Monoclinic Ag3La2GaO6 from first principles

This crystal was built from AgGaO2 (R-3m) by replacing 66.7% of the Ga by La in an ordered pattern.

The geometry is from HSE06 (our DFT code, 420 eV cutoff) under symmetry constraints. Single-point runs followed with mBJ (VASP). Values from r2SCAN (our DFT code) and the machine-learned potential SevenNet-0 follow a separate relaxation.

Computing times, on virtual CPUs of a shared AMD EPYC server
Method | k-points | One run
HSE06 (our DFT code) | 6×6×4 | 52 s on 6 CPUs
r2SCAN (our DFT code) | 6×6×4 | 70 s on 1 CPU
mBJ (VASP) | 6×6×4 | not given
SevenNet-0 | n/a | under 1 s on 1 CPU
One run is the wall time to compute the 12-atom cell from scratch, at fixed geometry with those k-points, plus any analysis of its bands, orbitals and charges, which differs between methods.

A machine-learned potential finds that this structure, once disturbed, distorts and gains at least 6 meV per atom.

data_Ag3La2GaO6
_symmetry_space_group_name_H-M 'C2/m'
_symmetry_Int_Tables_number 12
_cell_length_a 6.106
_cell_length_b 10.627
_cell_length_c 6.487
_cell_angle_alpha 90
_cell_angle_beta 108.32
_cell_angle_gamma 90
loop_
_atom_site_label
_atom_site_fract_x
_atom_site_fract_y
_atom_site_fract_z
O1 0.0874 0.357 0.3329
O2 0.1527 0 0.3312
La1 0 0.1668 0.5
Ga1 0 0.5 0.5
Ag1 0 0.3584 0
Ag2 0 0 0

La has 6 O at 2.42 to 2.43 Å; Ga has 6 O at 2.03 to 2.06 Å.

At 0 K, HSE06 finds a vibration that is very soft or unstable.

Property | Method and value
Band gap (eV) | HSE06 gives 3.22, r2SCAN gives 2.35, mBJ gives 2.67
Formation energy (eV/atom) | HSE06 gives −1.839, r2SCAN gives −1.956, SevenNet-0 gives −1.825
Volume per atom (Å³) | HSE06 gives 16.65, r2SCAN gives 16.61, SevenNet-0 gives 17.15
Harmonic-mean electron mass (m_e) | r2SCAN gives 0.628
Harmonic-mean hole mass (m_e) | r2SCAN gives 1.55

In HSE06 the gap is indirect.